Relaxed structures: TaMo3S8

The amount of N in TaMo3S8 was varied, by putting it in place of one S atom (site 1 of 4) in cells of 48 and 12 atoms. In each cell the atoms and the lattice relaxed.

N substituting for S (site 1 of 4) in TaMo3S8 (P-6m2), 3.12% N, relaxed in r2SCAN+D3(BJ):
{"group": "P3m1", "cell": {"a": 6.399, "c": 24.616}, "sites": [["Mo", "1a", 0, 0, 0.2503], ["Mo", "1a", 0, 0, 0.749], ["Mo", "1c", "2/3", "1/3", 0.4998], ["Mo", "3d", 0.0001, 0.5, 0.7491], ["Mo", "3d", "1/6", "1/3", 0.4998], ["Mo", "3d", 0.5, 0, 0.2506], ["N", "1a", 0, 0, 0.959], ["S", "1a", 0, 0, 0.0693], ["S", "1a", 0, 0, 0.4371], ["S", "1a", 0, 0, 0.5625], ["S", "1c", "2/3", "1/3", 0.1877], ["S", "1c", "2/3", "1/3", 0.3132], ["S", "1c", "2/3", "1/3", 0.6864], ["S", "1c", "2/3", "1/3", 0.8117], ["S", "3d", 0, 0.5, 0.4371], ["S", "3d", 0.0001, 0.5001, 0.9336], ["S", "3d", 0.0027, 0.5014, 0.0625], ["S", "3d", 0.1664, 0.3328, 0.8118], ["S", "3d", 0.1665, 0.3331, 0.3132], ["S", "3d", 0.1667, 0.3335, 0.6864], ["S", "3d", 0.167, 0.334, 0.1878], ["S", "3d", 0.5, 0, 0.5625], ["Ta", "1c", "2/3", "1/3", 0.9992], ["Ta", "3d", 0.1593, 0.3187, 0.9974]]}

N substituting for S (site 1 of 4) in TaMo3S8 (P-6m2), 3.12% N, relaxed in PBE+D3(BJ):
{"group": "P3m1", "cell": {"a": 6.362, "c": 24.101}, "sites": [["Mo", "1a", 0, 0, 0.2502], ["Mo", "1a", 0, 0, 0.7488], ["Mo", "1c", "2/3", "1/3", 0.4997], ["Mo", "3d", 0.0001, 0.5, 0.749], ["Mo", "3d", 0.1667, 0.3333, 0.4997], ["Mo", "3d", 0.5, 0, 0.2504], ["N", "1a", 0, 0, 0.9582], ["S", "1a", 0, 0, 0.071], ["S", "1a", 0, 0, 0.4352], ["S", "1a", 0, 0, 0.5642], ["S", "1c", "2/3", "1/3", 0.1858], ["S", "1c", "2/3", "1/3", 0.3148], ["S", "1c", "2/3", "1/3", 0.6845], ["S", "1c", "2/3", "1/3", 0.8134], ["S", "3d", 0, 0.5, 0.4352], ["S", "3d", 0.0024, 0.5012, 0.065], ["S", "3d", 0.1664, 0.3328, 0.8135], ["S", "3d", 0.1665, 0.3331, 0.3148], ["S", "3d", 0.1668, 0.3335, 0.6845], ["S", "3d", 0.167, 0.334, 0.1859], ["S", "3d", 0.5, 0, 0.5642], ["S", "3d", 0.5005, 0.0011, 0.9318], ["Ta", "1c", "2/3", "1/3", 0.9996], ["Ta", "3d", 0.1609, 0.3217, 0.9976]]}

N substituting for S (site 1 of 4) in TaMo3S8 (P-6m2), 12.5% N, relaxed in r2SCAN+D3(BJ):
12
Lattice="-1.5864 2.7477 0 -1.5864 -2.7477 0 0 0 24.0009" pbc="T T T"
S -1.586 0.916 1.272
S 0 0 4.352
Mo -1.586 0.916 5.905
S 0 0 7.456
S -1.586 0.916 10.506
Mo 0 0 12.058
S -1.586 0.916 13.61
S 0 0 16.668
Mo -1.586 0.916 18.22
S 0 0 19.771
N -1.586 0.916 22.651
Ta 0 0 23.537

N substituting for S (site 1 of 4) in TaMo3S8 (P-6m2), 12.5% N, relaxed in PBE+D3(BJ):
12
Lattice="-1.5798 2.7363 0 -1.5798 -2.7363 0 0 0 23.4794" pbc="T T T"
S -1.58 0.912 1.294
S 0 0 4.212
Mo -1.58 0.912 5.775
S 0 0 7.335
S -1.58 0.912 10.232
Mo 0 0 11.793
S -1.58 0.912 13.355
S 0 0 16.26
Mo -1.58 0.912 17.822
S 0 0 19.381
N -1.58 0.912 22.127
Ta 0 0 23.029
